Relaxed structures: SiGe

In SiGe, one Si atom in 27 was replaced by Na, Nb or Re. All runs used one cell of 54 atoms, in which the atoms and the lattice relaxed.

SiGe (F-43m), relaxed in AM05 (VASP):
{"group": "F-43m", "cell": {"a": 5.562}, "sites": [["Ge", "4a", 0, 0, 0], ["Si", "4d", 0.25, 0.25, 0.75]]}

Na substituting for Si in SiGe (F-43m), 1 in 27, spin-polarized, relaxed in r2SCAN (our DFT code):
{"group": "R3m", "cell": {"a": 11.778, "c": 28.995}, "sites": [["Ge", "3a", 0, 0, 0.0008], ["Ge", "3a", 0, 0, 0.3339], ["Ge", "3a", 0, 0, 0.6309], ["Ge", "9b", 0.1069, 0.5535, 0.2216], ["Ge", "9b", 0.111, 0.5555, 0.5563], ["Ge", "9b", 0.111, 0.2221, 0.2226], ["Ge", "9b", 0.2217, 0.4434, 0.4461], ["Ge", "9b", 0.2221, 0.111, 0.4453], ["Ge", "9b", 0.2221, 0.4441, 0.7783], ["Ge", "18c", 0.0014, 0.3345, 0.0011], ["Na", "3a", 0, 0, 0.7232], ["Si", "3a", 0, 0, 0.084], ["Si", "3a", 0, 0, 0.4171], ["Si", "9b", 0.1032, 0.5516, 0.3047], ["Si", "9b", 0.111, 0.222, 0.3058], ["Si", "9b", 0.111, 0.5555, 0.6396], ["Si", "9b", 0.2185, 0.1092, 0.8607], ["Si", "9b", 0.222, 0.4441, 0.8615], ["Si", "9b", 0.2221, 0.111, 0.5283], ["Si", "18c", 0.002, 0.3347, 0.4175]]}

Na substituting for Si in SiGe (F-43m), 1 in 27, spin-polarized, relaxed in PBEsol (our DFT code) (doubtful):
{"group": "R3m", "cell": {"a": 11.746, "c": 28.984}, "sites": [["Ge", "3a", 0, 0, 0.0013], ["Ge", "3a", 0, 0, 0.3341], ["Ge", "3a", 0, 0, 0.6233], ["Ge", "9b", 0.106, 0.553, 0.2215], ["Ge", "9b", 0.1106, 0.5553, 0.5571], ["Ge", "9b", 0.111, 0.5555, 0.8895], ["Ge", "9b", 0.216, 0.108, 0.7794], ["Ge", "9b", 0.222, 0.111, 0.4456], ["Ge", "9b", 0.222, 0.444, 0.7787], ["Ge", "18c", 0.0011, 0.3344, 0.0015], ["Na", "3a", 0, 0, 0.7168], ["Si", "3a", 0, 0, 0.0843], ["Si", "3a", 0, 0, 0.4172], ["Si", "9b", 0.103, 0.5515, 0.3048], ["Si", "9b", 0.1108, 0.5554, 0.6402], ["Si", "9b", 0.1111, 0.2222, 0.3059], ["Si", "9b", 0.2165, 0.1082, 0.8608], ["Si", "9b", 0.2218, 0.1109, 0.5284], ["Si", "9b", 0.222, 0.444, 0.8618], ["Si", "18c", 0.0031, 0.3359, 0.4178]]}

Na substituting for Si in SiGe (F-43m), 1 in 27, spin-polarized, relaxed in r2SCAN+rVV10 (our DFT code):
{"group": "R3m", "cell": {"a": 11.745, "c": 28.925}, "sites": [["Ge", "3a", 0, 0, 0.0009], ["Ge", "3a", 0, 0, 0.3339], ["Ge", "3a", 0, 0, 0.6302], ["Ge", "9b", 0.1067, 0.5533, 0.2215], ["Ge", "9b", 0.111, 0.5555, 0.5565], ["Ge", "9b", 0.111, 0.2221, 0.2226], ["Ge", "9b", 0.2213, 0.1106, 0.7793], ["Ge", "9b", 0.222, 0.4441, 0.7784], ["Ge", "9b", 0.2221, 0.1111, 0.4453], ["Ge", "18c", 0.0014, 0.3346, 0.0012], ["Na", "3a", 0, 0, 0.7223], ["Si", "3a", 0, 0, 0.084], ["Si", "3a", 0, 0, 0.4171], ["Si", "9b", 0.103, 0.5515, 0.3047], ["Si", "9b", 0.111, 0.222, 0.3058], ["Si", "9b", 0.111, 0.5555, 0.6397], ["Si", "9b", 0.2181, 0.109, 0.8607], ["Si", "9b", 0.222, 0.444, 0.8615], ["Si", "9b", 0.2221, 0.111, 0.5283], ["Si", "18c", 0.0023, 0.335, 0.4176]]}

Nb substituting for Si in SiGe (F-43m), 1 in 27, spin-polarized, relaxed in r2SCAN (our DFT code):
{"group": "F-43m", "cell": {"a": 16.688}, "sites": [["Ge", "4a", 0, 0, 0], ["Ge", "16e", 0.1626, 0.1626, 0.6626], ["Ge", "16e", 0.1667, 0.1667, 0.3333], ["Ge", "24f", 0, 0, 0.3333], ["Ge", "48h", 0.0001, 0.1667, 0.1667], ["Nb", "4d", 0.25, 0.25, 0.75], ["Si", "16e", 0.0834, 0.0834, 0.0834], ["Si", "16e", 0.0834, 0.0834, 0.4166], ["Si", "24g", 0.0834, 0.25, 0.25], ["Si", "48h", 0.0824, 0.0824, 0.7502]]}

Nb substituting for Si in SiGe (F-43m), 1 in 27, spin-polarized, relaxed in PBEsol (our DFT code):
{"group": "F-43m", "cell": {"a": 16.665}, "sites": [["Ge", "4a", 0, 0, 0], ["Ge", "16e", 0.1629, 0.1629, 0.6629], ["Ge", "16e", 0.1667, 0.1667, 0.3333], ["Ge", "24f", 0, 0, 0.3334], ["Ge", "48h", 0.0002, 0.1667, 0.1667], ["Nb", "4d", 0.25, 0.25, 0.75], ["Si", "16e", 0.0833, 0.0833, 0.0833], ["Si", "16e", 0.0834, 0.0834, 0.4166], ["Si", "24g", 0.0833, 0.25, 0.25], ["Si", "48h", 0.0824, 0.0824, 0.7503]]}

Nb substituting for Si in SiGe (F-43m), 1 in 27, spin-polarized, relaxed in r2SCAN+rVV10 (our DFT code):
{"group": "F-43m", "cell": {"a": 16.646}, "sites": [["Ge", "4a", 0, 0, 0], ["Ge", "16e", 0.1626, 0.1626, 0.6626], ["Ge", "16e", 0.1667, 0.1667, 0.3333], ["Ge", "24f", 0, 0, 0.3333], ["Ge", "48h", 0.0001, 0.1667, 0.1667], ["Nb", "4d", 0.25, 0.25, 0.75], ["Si", "16e", 0.0834, 0.0834, 0.0834], ["Si", "16e", 0.0834, 0.0834, 0.4166], ["Si", "24g", 0.0834, 0.25, 0.25], ["Si", "48h", 0.0824, 0.0824, 0.7502]]}

Re substituting for Si in SiGe (F-43m), 1 in 27, spin-polarized, relaxed in r2SCAN (our DFT code):
{"group": "F-43m", "cell": {"a": 16.652}, "sites": [["Ge", "4a", 0, 0, 0], ["Ge", "16e", 0.1663, 0.1663, 0.6663], ["Ge", "16e", 0.1667, 0.1667, 0.3333], ["Ge", "24f", 0, 0, 0.3335], ["Ge", "48h", 0.0002, 0.1666, 0.1666], ["Re", "4d", 0.25, 0.25, 0.75], ["Si", "16e", 0.0833, 0.0833, 0.0833], ["Si", "16e", 0.0834, 0.0834, 0.4166], ["Si", "24g", 0.0833, 0.25, 0.25], ["Si", "48h", 0.0829, 0.0829, 0.7505]]}

Re substituting for Si in SiGe (F-43m), 1 in 27, spin-polarized, relaxed in PBEsol (our DFT code) (doubtful):
{"group": "F-43m", "cell": {"a": 16.63}, "sites": [["Ge", "4a", 0, 0, 0], ["Ge", "16e", 0.1667, 0.1667, 0.3333], ["Ge", "16e", 0.1669, 0.1669, 0.6669], ["Ge", "24f", 0, 0, 0.3336], ["Ge", "48h", 0.0001, 0.1665, 0.1665], ["Re", "4d", 0.25, 0.25, 0.75], ["Si", "16e", 0.0833, 0.0833, 0.0833], ["Si", "16e", 0.0834, 0.0834, 0.4166], ["Si", "24g", 0.0832, 0.25, 0.25], ["Si", "48h", 0.083, 0.083, 0.7504]]}

Re substituting for Si in SiGe (F-43m), 1 in 27, spin-polarized, relaxed in AM05 (VASP) (doubtful):
{"group": "F-43m", "cell": {"a": 16.696}, "sites": [["Ge", "4a", 0, 0, 0], ["Ge", "16e", 0.1667, 0.1667, 0.3333], ["Ge", "16e", 0.1671, 0.1671, 0.6671], ["Ge", "24f", 0, 0, 0.3336], ["Ge", "48h", 0.0001, 0.1666, 0.1666], ["Re", "4d", 0.25, 0.25, 0.75], ["Si", "16e", 0.0833, 0.0833, 0.0833], ["Si", "16e", 0.0834, 0.0834, 0.4166], ["Si", "24g", 0.0832, 0.25, 0.25], ["Si", "48h", 0.083, 0.083, 0.7504]]}

Re substituting for Si in SiGe (F-43m), 1 in 27, spin-polarized, relaxed in r2SCAN+rVV10 (our DFT code):
{"group": "F-43m", "cell": {"a": 16.61}, "sites": [["Ge", "4a", 0, 0, 0], ["Ge", "16e", 0.1662, 0.1662, 0.6662], ["Ge", "16e", 0.1667, 0.1667, 0.3333], ["Ge", "24f", 0, 0, 0.3335], ["Ge", "48h", 0.0002, 0.1666, 0.1666], ["Re", "4d", 0.25, 0.25, 0.75], ["Si", "16e", 0.0833, 0.0833, 0.0833], ["Si", "16e", 0.0834, 0.0834, 0.4166], ["Si", "24g", 0.0833, 0.25, 0.25], ["Si", "48h", 0.083, 0.083, 0.7505]]}
